Computed properties of GaAlNSb (R3m)

The starting structure is that of GaN (F-43m), with half of the N replaced by Sb and half of the Ga replaced by Al in one ordered arrangement.

PBE+D3(BJ): plane-wave DFT (VASP), gave the structure

Computing times, on virtual CPUs of a shared server
Method | k-points | One run
PBE+D3(BJ) (VASP) | 14×14×14 | 3 min on 1 CPU
r2SCAN+D4 (VASP) | 14×14×14 | 9.6 min on 2 CPUs
One run is the wall time to compute the 4-atom cell from scratch, at fixed geometry with those k-points, plus any analysis of its bands, orbitals and charges, which differs between methods.

A machine-learned potential finds that this structure, once disturbed, distorts and gains at least 49 meV per atom. The density of states is a broadened average over interpolated bands, and can be 20% or more from the value at the Fermi level itself. The Fermi velocity is from interpolated bands, which at times puts it 10 to 20% too low. A review of the runs doubts the density of states and mean Fermi velocity, as the k-mesh, or the interpolation on it, may be too coarse.

data_GaAlNSb
_symmetry_space_group_name_H-M 'R3m'
_symmetry_Int_Tables_number 160
_cell_length_a 3.138
_cell_length_b 3.138
_cell_length_c 25.083
_cell_angle_alpha 90
_cell_angle_beta 90
_cell_angle_gamma 120
loop_
_atom_site_label
_atom_site_fract_x
_atom_site_fract_y
_atom_site_fract_z
N1 0 0 0.6235
Al1 0 0 0.5479
Ga1 0 0 0.9851
Sb1 0 0 0.0935

Property | PBE+D3(BJ)
Formation energy (eV/atom) | −0.109
Volume per atom (Å³) | 17.83
Density of states at E_F (states/eV per atom) | 0.23
Mean Fermi velocity (10⁵ m/s) | 9.7

It has no band gap in PBE+D3(BJ).